Relaxed structures: Hf4ZrS10

Shear strain was applied to Hf4ZrS10 between [010] and [001]. The strain is the decrease of the right angle between them, in hundredths of a radian. Indices refer to the conventional cell of the ordered crystal (C2/m). On the hexagonal axes of the simpler crystal in which Zr and Hf aren't told apart, [010] is of the type <11-20>. Only the atoms relaxed in the strained cells.

Hf4ZrS10 (C2/m), +1.5% shear strain between [010] and [001], relaxed in r2SCAN+D3(BJ) (VASP):
{"group": "P-1", "cell": {"a": 3.631, "b": 6.89, "c": 13.871, "alpha": 92.89, "beta": 90.86, "gamma": 105.23}, "sites": [["Hf", "2i", 0.101, 0.2017, 0.2993], ["Hf", "2i", 0.2997, 0.5996, 0.9003], ["S", "2i", 0.068, 0.1282, 0.6178], ["S", "2i", 0.1317, 0.2712, 0.9845], ["S", "2i", 0.269, 0.5299, 0.2148], ["S", "2i", 0.3298, 0.6683, 0.5858], ["S", "2i", 0.4675, 0.9276, 0.8159], ["Zr", "1f", 0.5, 0, 0.5]]}

Hf4ZrS10 (C2/m), +1.5% shear strain between [010] and [001], relaxed in rev-vdW-DF2 (VASP):
{"group": "P-1", "cell": {"a": 3.623, "b": 6.854, "c": 13.826, "alpha": 93.07, "beta": 90.86, "gamma": 105.27}, "sites": [["Hf", "2i", 0.1007, 0.2012, 0.2994], ["Hf", "2i", 0.2998, 0.5997, 0.9003], ["S", "2i", 0.0704, 0.1325, 0.6185], ["S", "2i", 0.1295, 0.2671, 0.9835], ["S", "2i", 0.271, 0.5336, 0.216], ["S", "2i", 0.3279, 0.6648, 0.5846], ["S", "2i", 0.47, 0.932, 0.817], ["Zr", "1f", 0.5, 0, 0.5]]}

Hf4ZrS10 (C2/m), +3% shear strain between [010] and [001], relaxed in r2SCAN+D3(BJ) (VASP):
{"group": "P-1", "cell": {"a": 3.631, "b": 6.889, "c": 13.872, "alpha": 92.66, "beta": 91.72, "gamma": 105.18}, "sites": [["Hf", "2i", 0.1012, 0.2017, 0.2993], ["Hf", "2i", 0.2996, 0.5996, 0.9003], ["S", "2i", 0.072, 0.1282, 0.6179], ["S", "2i", 0.1278, 0.2712, 0.9845], ["S", "2i", 0.273, 0.5298, 0.2149], ["S", "2i", 0.3255, 0.6683, 0.5858], ["S", "2i", 0.4713, 0.9275, 0.816], ["Zr", "1f", 0.5, 0, 0.5]]}

Hf4ZrS10 (C2/m), +3% shear strain between [010] and [001], relaxed in rev-vdW-DF2 (VASP):
{"group": "P-1", "cell": {"a": 3.623, "b": 6.853, "c": 13.827, "alpha": 92.84, "beta": 91.72, "gamma": 105.23}, "sites": [["Hf", "2i", 0.1008, 0.2012, 0.2994], ["Hf", "2i", 0.2997, 0.5997, 0.9003], ["S", "2i", 0.0744, 0.1325, 0.6186], ["S", "2i", 0.1254, 0.2671, 0.9834], ["S", "2i", 0.2752, 0.5336, 0.216], ["S", "2i", 0.3235, 0.6648, 0.5846], ["S", "2i", 0.4739, 0.932, 0.817], ["Zr", "1f", 0.5, 0, 0.5]]}

Hf4ZrS10 (C2/m), +4.5% shear strain between [010] and [001], relaxed in r2SCAN+D3(BJ) (VASP):
{"group": "P-1", "cell": {"a": 3.631, "b": 6.888, "c": 13.874, "alpha": 92.44, "beta": 92.58, "gamma": 105.14}, "sites": [["Hf", "2i", 0.1014, 0.2017, 0.2993], ["Hf", "2i", 0.2995, 0.5996, 0.9003], ["S", "2i", 0.0759, 0.1281, 0.6179], ["S", "2i", 0.1239, 0.2713, 0.9844], ["S", "2i", 0.2771, 0.5297, 0.2149], ["S", "2i", 0.3211, 0.6684, 0.5857], ["S", "2i", 0.475, 0.9275, 0.8161], ["Zr", "1f", 0.5, 0, 0.5]]}

Hf4ZrS10 (C2/m), +4.5% shear strain between [010] and [001], relaxed in rev-vdW-DF2 (VASP):
{"group": "P-1", "cell": {"a": 3.624, "b": 6.851, "c": 13.829, "alpha": 92.62, "beta": 92.58, "gamma": 105.18}, "sites": [["Hf", "2i", 0.101, 0.2012, 0.2994], ["Hf", "2i", 0.2996, 0.5997, 0.9003], ["S", "2i", 0.0786, 0.1324, 0.6186], ["S", "2i", 0.1213, 0.2672, 0.9834], ["S", "2i", 0.2795, 0.5335, 0.2161], ["S", "2i", 0.319, 0.6649, 0.5845], ["S", "2i", 0.4778, 0.9319, 0.8171], ["Zr", "1f", 0.5, 0, 0.5]]}
